Relaxed structures: Co

The outermost plane of Co on both faces of a (001) film of Co was replaced by Fe, Ni or Cu. The film has 7 atoms in its cell. They relaxed, at the in-plane lattice that an earlier step gave it.

A (001) film of Co, about 12 Å thick, spin-polarized, relaxed in PBE (GPAW):
7
Lattice="2.4893 0 0 0 2.4893 0 0 0 23.5426" pbc="T T F"
Co 1.245 1.245 6.513
Co 0 0 8.216
Co 1.245 1.245 10.005
Co 0 0 11.771
Co 1.245 1.245 13.537
Co 0 0 15.327
Co 1.245 1.245 17.03

A (001) film of Co, about 12 Å thick, with Fe for the outermost Co, spin-polarized, relaxed in PBE (GPAW):
7
Lattice="2.4893 0 0 0 2.4893 0 0 0 23.4554" pbc="T T F"
Fe 1.245 1.245 6.378
Co 0 0 8.207
Co 1.245 1.245 9.945
Co 0 0 11.728
Co 1.245 1.245 13.51
Co 0 0 15.249
Fe 1.245 1.245 17.077

A (001) film of Co, about 12 Å thick, with Ni for the outermost Co, spin-polarized, relaxed in PBE (GPAW):
7
Lattice="2.4893 0 0 0 2.4893 0 0 0 23.4554" pbc="T T F"
Ni 1.245 1.245 6.494
Co 0 0 8.181
Co 1.245 1.245 9.967
Co 0 0 11.728
Co 1.245 1.245 13.489
Co 0 0 15.275
Ni 1.245 1.245 16.961

A (001) film of Co, about 12 Å thick, with Cu for the outermost Co, spin-polarized, relaxed in PBE (GPAW):
7
Lattice="2.4893 0 0 0 2.4893 0 0 0 23.4554" pbc="T T F"
Cu 1.245 1.245 6.384
Co 0 0 8.212
Co 1.245 1.245 9.956
Co 0 0 11.728
Co 1.245 1.245 13.499
Co 0 0 15.243
Cu 1.245 1.245 17.071
